Relaxed structures: YbAsO4

A uniaxial stress strained YbAsO4 along [001]. Positive strain is tensile. The atoms and the rest of the lattice relaxed, so that the only stress is the imposed one.

YbAsO4 (I41/amd), -3% uniaxial strain along [001], relaxed in HSE06 (VASP):
{"group": "I4_1/amd", "origin": 2, "cell": {"a": 7.022, "c": 6.035}, "sites": [["As", "4a", 0, 0.25, 0.875], ["O", "16h", 0, 0.0671, 0.6951], ["Yb", "4b", 0, 0.25, 0.375]]}

YbAsO4 (I41/amd), -3% uniaxial strain along [001], relaxed in PBEsol (VASP):
{"group": "I4_1/amd", "origin": 2, "cell": {"a": 7.019, "c": 6.038}, "sites": [["As", "4a", 0, 0.25, 0.875], ["O", "16h", 0, 0.0657, 0.6921], ["Yb", "4b", 0, 0.25, 0.375]]}

YbAsO4 (I41/amd), -3% uniaxial strain along [001], relaxed in r2SCAN (VASP):
{"group": "I4_1/amd", "origin": 2, "cell": {"a": 7.012, "c": 6.048}, "sites": [["As", "4a", 0, 0.25, 0.875], ["O", "16h", 0, 0.0662, 0.6948], ["Yb", "4b", 0, 0.25, 0.375]]}

YbAsO4 (I41/amd), -1.5% uniaxial strain along [001], relaxed in HSE06 (VASP):
{"group": "I4_1/amd", "origin": 2, "cell": {"a": 6.987, "c": 6.128}, "sites": [["As", "4a", 0, 0.25, 0.875], ["O", "16h", 0, 0.0671, 0.6958], ["Yb", "4b", 0, 0.25, 0.375]]}

YbAsO4 (I41/amd), -1.5% uniaxial strain along [001], relaxed in PBEsol (VASP):
{"group": "I4_1/amd", "origin": 2, "cell": {"a": 6.984, "c": 6.132}, "sites": [["As", "4a", 0, 0.25, 0.875], ["O", "16h", 0, 0.0659, 0.6926], ["Yb", "4b", 0, 0.25, 0.375]]}

YbAsO4 (I41/amd), -1.5% uniaxial strain along [001], relaxed in r2SCAN (VASP):
{"group": "I4_1/amd", "origin": 2, "cell": {"a": 6.977, "c": 6.141}, "sites": [["As", "4a", 0, 0.25, 0.875], ["O", "16h", 0, 0.0663, 0.6954], ["Yb", "4b", 0, 0.25, 0.375]]}

YbAsO4 (I41/amd), +1.5% uniaxial strain along [001], relaxed in HSE06 (VASP):
{"group": "I4_1/amd", "origin": 2, "cell": {"a": 6.919, "c": 6.315}, "sites": [["As", "4a", 0, 0.25, 0.875], ["O", "16h", 0, 0.0667, 0.6979], ["Yb", "4b", 0, 0.25, 0.375]]}

YbAsO4 (I41/amd), +1.5% uniaxial strain along [001], relaxed in PBEsol (VASP):
{"group": "I4_1/amd", "origin": 2, "cell": {"a": 6.917, "c": 6.318}, "sites": [["As", "4a", 0, 0.25, 0.875], ["O", "16h", 0, 0.0658, 0.6944], ["Yb", "4b", 0, 0.25, 0.375]]}

YbAsO4 (I41/amd), +1.5% uniaxial strain along [001], relaxed in r2SCAN (VASP):
{"group": "I4_1/amd", "origin": 2, "cell": {"a": 6.91, "c": 6.328}, "sites": [["As", "4a", 0, 0.25, 0.875], ["O", "16h", 0, 0.0661, 0.6974], ["Yb", "4b", 0, 0.25, 0.375]]}

YbAsO4 (I41/amd), +3% uniaxial strain along [001], relaxed in HSE06 (VASP):
{"group": "I4_1/amd", "origin": 2, "cell": {"a": 6.886, "c": 6.408}, "sites": [["As", "4a", 0, 0.25, 0.875], ["O", "16h", 0, 0.0663, 0.6994], ["Yb", "4b", 0, 0.25, 0.375]]}

YbAsO4 (I41/amd), +3% uniaxial strain along [001], relaxed in PBEsol (VASP):
{"group": "I4_1/amd", "origin": 2, "cell": {"a": 6.884, "c": 6.412}, "sites": [["As", "4a", 0, 0.25, 0.875], ["O", "16h", 0, 0.0656, 0.6957], ["Yb", "4b", 0, 0.25, 0.375]]}

YbAsO4 (I41/amd), +3% uniaxial strain along [001], relaxed in r2SCAN (VASP):
{"group": "I4_1/amd", "origin": 2, "cell": {"a": 6.878, "c": 6.422}, "sites": [["As", "4a", 0, 0.25, 0.875], ["O", "16h", 0, 0.0657, 0.6988], ["Yb", "4b", 0, 0.25, 0.375]]}

YbAsO4 (I41/amd), +3% uniaxial strain along [001], other dimensions held, relaxed in HSE06 (VASP):
{"group": "I4_1/amd", "origin": 2, "cell": {"a": 6.952, "c": 6.408}, "sites": [["As", "4a", 0, 0.25, 0.875], ["O", "16h", 0, 0.0674, 0.6991], ["Yb", "4b", 0, 0.25, 0.375]]}

YbAsO4 (I41/amd), +3% uniaxial strain along [001], other dimensions held, relaxed in PBEsol (VASP):
{"group": "I4_1/amd", "origin": 2, "cell": {"a": 6.95, "c": 6.412}, "sites": [["As", "4a", 0, 0.25, 0.875], ["O", "16h", 0, 0.0665, 0.6954], ["Yb", "4b", 0, 0.25, 0.375]]}

YbAsO4 (I41/amd), +3% uniaxial strain along [001], other dimensions held, relaxed in r2SCAN (VASP):
{"group": "I4_1/amd", "origin": 2, "cell": {"a": 6.943, "c": 6.422}, "sites": [["As", "4a", 0, 0.25, 0.875], ["O", "16h", 0, 0.0667, 0.6985], ["Yb", "4b", 0, 0.25, 0.375]]}
